Relaxed structures: TaN

Films of TaN with (11-20) faces were cut to different thicknesses. Each has the bulk's composition, and bare surfaces. The in-plane lattice was held at the bulk's, and all atoms relaxed.

The (11-20) surface of TaN (P-6m2), 13.3 Å film, relaxed in PBE:
18
Lattice="2.8978 0 0 0 5.1099 0 0 0 24.8008" pbc="T T F"
Ta 1.449 2.446 6.587
N 0 0.979 6.651
Ta 1.449 0.007 7.937
N 0 3.421 7.958
Ta 1.449 2.551 9.449
N 0 0.835 9.456
N 0 3.401 10.925
Ta 1.449 5.101 10.92
N 0 0.849 12.4
Ta 1.449 2.549 12.4
N 0 3.401 13.876
Ta 1.449 5.101 13.881
N 0 0.835 15.345
Ta 1.449 2.551 15.352
N 0 3.421 16.843
Ta 1.449 0.007 16.864
N 0 0.979 18.15
Ta 1.449 2.446 18.214
